Eu5W2B6 (R-3m)

The starting structure is that of Nd5Mn2B6 (R-3m), with Nd replaced by Eu, and Mn replaced by W.

VASP relaxed the atoms and the lattice in PBE+U, with PBE PAW potentials (B, Eu, W_sv), a 520 eV cutoff, Gaussian smearing of 0.1 eV, U = 6 eV on Eu f and 6×6×6 k-points along the computed cell's own vectors. The spins are collinear and spin–orbit coupling is left out, so no moment has an orbital part. An atom's moment is the part within a sphere round it, so the atoms' moments needn't add up to the cell's.

Computing times, on virtual CPUs of a shared Intel Xeon server
Method | k-points | Work | Runs | Total CPU time
PBE+U (VASP) | 6×6×6 | 1 cell of 13 atoms, relaxed | 14 | 73 h
A total includes any relaxation, mostly from another method's geometry, and further runs for band edges, spin states, other properties or references, whose cells and meshes can differ.

The PBE+U formation energy is against the pure elements, each relaxed by the same method, and has no fitted corrections. In a test on known compounds, such values lay typically 0.05 eV per atom from measured enthalpies, and over 0.18 in one case of ten.

The crystal is trigonal, R-3m (No. 166, hexagonal axes), with a = 5.590 Å, c = 28.178 Å. These and the sites are of the conventional cell, and the computed one has 13 atoms.

Element | Site | Position | Spin moment in PBE+U (μB)
B | 18g | 0, 0.3357, 1/2 | 0.00
Eu | 3a | 0, 0, 0 | 6.92
Eu | 6c | 0, 0, 0.2443 | 6.81
Eu | 6c | 0, 0, 0.4204 | 6.82
W | 6c | 0, 0, 0.1210 | 0.38

Property | Method and value
Net spin moment of the 13-atom cell | PBE+U gives 39.38 μB
Formation energy | PBE+U gives 0.039 eV/atom
Volume | PBE+U gives 19.55 Å³ per atom

In PBE+U the state given has parallel spins, and no gap or one of under 0.1 eV. Its spins started with sizes of 7 μB on Eu. The crystal was relaxed from a start with parallel spins. No other order was tried, so the true one is left open. The relaxation kept the symmetry of the atoms and their starting spins. Any distortions of under 0.02 Å were then averaged out.

As the formation energy is positive, the crystal is unstable against its elements in this method.